Tetragonal Nb2WAu2 from first principles

This crystal was derived from Nb2VAu2 (I4/mmm) by replacing V by W.

Structure relaxed by r2SCAN in our DFT code. Relaxed separately: the hybrid HSE06 (our DFT code).

Computing times, on virtual CPUs of a shared AMD EPYC server
Method | k-points | One run
r2SCAN (our DFT code) | 11×11×11 | 75 s on 1 CPU
LAK (VASP) | 11×11×11 | not given
r2SCAN-L (VASP) | 11×11×11 | not given
HSE06 (our DFT code) | 9×9×9 | 36 s on 8 CPUs
PBEsol+DMFT (w2dynamics) | 12×12×12 | not given
One run is the wall time to compute the 5-atom cell from scratch, at fixed geometry with those k-points, plus any analysis of its bands, orbitals and charges, which differs between methods. DMFT's k-points and times are for primitive cells, which can have fewer atoms, and one run covers its bands and all the iterations of its loop.

The plasma energy is the unscreened one, from the bands' slopes on the Fermi surface, which was sampled on a fine grid of its own, and not on the k-mesh. It is not the plasmon's energy, which is shifted by transitions between bands. Among metals that have been measured, Drude fits to optical data mostly come within 10% of such values for simple and noble metals. They are up to about 40% lower for transition metals and their compounds, and lower still for strongly correlated ones. The mean over directions is a root mean square. Spin-orbit coupling can matter with Au and W: in tests on metals with 5d elements, it lowered the plasma energy by 5% typically and 17% at most. The resistivity is only the part that phonons cause in a perfect, ordered crystal, by the Boltzmann equation with harmonic phonons and no thermal expansion. In tests, half of 74 compounds measured 1.1 to 2 times r2SCAN's value, or 1.2 to 2.1 times PBEsol's, in part from their defects. A quarter measured more, carbides often several times as much, and a few about a third less than was computed. Spin-orbit coupling is left out, and can matter with Au or W: in tests with Ta, W, Re, Ir and Pt, leaving it out put the resistivity 4 to 36% low. The mean over directions is the inverse of the mean conductivity, and is near a polycrystal's value. HSE06 tends to make a metal's bands too wide and its moments too large, so a GGA is often nearer to measurement.

data_Nb2WAu2
_symmetry_space_group_name_H-M 'I4/mmm'
_symmetry_Int_Tables_number 139
_cell_length_a 3.345
_cell_length_b 3.345
_cell_length_c 15.353
_cell_angle_alpha 90
_cell_angle_beta 90
_cell_angle_gamma 90
loop_
_atom_site_label
_atom_site_fract_x
_atom_site_fract_y
_atom_site_fract_z
W1 0 0 0
Nb1 0 0 0.4013
Au1 0 0 0.1988

Property | Method and value
Formation energy (eV/atom) | r2SCAN gives −0.138, HSE06 gives −0.129
Volume per atom (Å³) | r2SCAN gives 17.17, HSE06 gives 17.02
Resistivity from phonons at 300 K (mean over directions), in μΩ cm | r2SCAN gives 36.8
Drude plasma energy (mean over directions), in eV | r2SCAN gives 3.53

It has no band gap in r2SCAN. It has none in HSE06 either. Dynamical mean-field theory (PBEsol+DMFT in w2dynamics; U = 3 eV and J = 0.48 eV on Nb d) describes the paramagnet at 600 K. Such results depend on U and J. The paramagnet is a Fermi liquid. It has a mass enhancement of 1.1 and no large unscreened d moment.

At 0 K, r2SCAN finds no imaginary vibration in a supercell of 320 atoms.